Relaxed structures: MnAl2O4

One point defect at a time was put into MnAl2O4: Al vacancy; Mn vacancy. The perfect cell has 28 atoms. Its lattice was held, and the atoms relaxed.

MnAl2O4 (Fd-3m), spin-polarized, relaxed in r2SCAN:
{"group": "Fd-3m", "origin": 2, "cell": {"a": 8.189}, "sites": [["Al", "16d", 0, 0, 0.5], ["Mn", "8a", 0.125, 0.125, 0.125], ["O", "32e", 0.0162, 0.0162, 0.7338]]}

A neutral Al vacancy in MnAl2O4 (Fd-3m), 28-atom cell, spin-polarized, relaxed in r2SCAN:
27
Lattice="-4.0945 0 -4.0945 -4.0945 0 4.0945 0 8.189 0" pbc="T T T"
Al -3.079 5.123 -3.068
O -2.959 5.255 -1.135
Al -5.115 1.019 -1.032
O -5.268 2.86 -0.966
Al -1.026 5.123 -1.016
Al -3.071 7.165 -1.024
O -3.183 0.886 -0.912
O -4.99 7.217 -0.887
Mn -0.036 0.042 0.036
Mn -4.102 3.972 0.007
O -0.827 5.332 0.827
O -5.003 0.845 0.909
O -7.108 3.282 0.874
O -3.208 7.217 0.895
Al -3.063 1.019 1.021
Al -5.118 7.165 1.024
O -5.233 5.297 1.138
O -1.22 0.81 1.22
O -3.129 2.86 1.173
O -7.028 7.113 1.152
Mn -6.134 2.17 2.04
Mn -2.011 6.099 2.011
O -5.246 7.113 2.934
O -2.977 1.06 2.977
O -4.968 3.282 3.013
Al -3.071 3.071 3.071
O -3.165 5.083 3.165

A neutral Al vacancy in MnAl2O4 (Fd-3m), 28-atom cell, spin-polarized, relaxed in PBE:
27
Lattice="-4.13 0 -4.13 -4.13 0 4.13 0 8.2601 0" pbc="T T T"
Al -3.109 5.163 -3.092
O -2.991 5.293 -1.139
Al -5.157 1.032 -1.044
O -5.303 2.895 -0.968
Al -1.038 5.163 -1.021
Al -3.098 7.227 -1.032
O -3.205 0.901 -0.925
O -5.035 7.284 -0.896
Mn -0.036 0.042 0.036
Mn -4.141 4.001 0.011
O -0.84 5.366 0.84
O -5.05 0.858 0.92
O -7.162 3.301 0.891
O -3.234 7.284 0.905
Al -3.086 1.032 1.027
Al -5.163 7.228 1.033
O -5.276 5.337 1.146
O -1.225 0.829 1.225
O -3.162 2.895 1.173
O -7.092 7.171 1.161
Mn -2.029 6.154 2.029
Mn -6.185 2.194 2.055
O -3.003 1.084 3.003
O -5.021 3.301 3.032
O -5.291 7.171 2.962
Al -3.097 3.098 3.097
O -3.191 5.112 3.191

A neutral Mn vacancy in MnAl2O4 (Fd-3m), 28-atom cell, spin-polarized, relaxed in r2SCAN:
{"group": "P-4m2", "cell": {"a": 5.791, "c": 8.189}, "sites": [["Al", "4j", 0, 0.246, 0.6276], ["Al", "4k", 0.2371, 0.5, 0.8769], ["Mn", "1c", 0.5, 0.5, 0.5], ["Mn", "2g", 0, 0.5, 0.2437], ["O", "4j", 0, 0.2218, 0.3909], ["O", "4j", 0, 0.2876, 0.8488], ["O", "4k", 0.2224, 0.5, 0.6219], ["O", "4k", 0.2832, 0.5, 0.1126]]}

A neutral Mn vacancy in MnAl2O4 (Fd-3m), 28-atom cell, spin-polarized, relaxed in PBE:
{"group": "P-4m2", "cell": {"a": 5.841, "c": 8.26}, "sites": [["Al", "4j", 0, 0.2464, 0.6276], ["Al", "4k", 0.2378, 0.5, 0.8783], ["Mn", "1c", 0.5, 0.5, 0.5], ["Mn", "2g", 0, 0.5, 0.2467], ["O", "4j", 0, 0.2217, 0.3906], ["O", "4j", 0, 0.288, 0.8478], ["O", "4k", 0.2236, 0.5, 0.6194], ["O", "4k", 0.2825, 0.5, 0.1128]]}
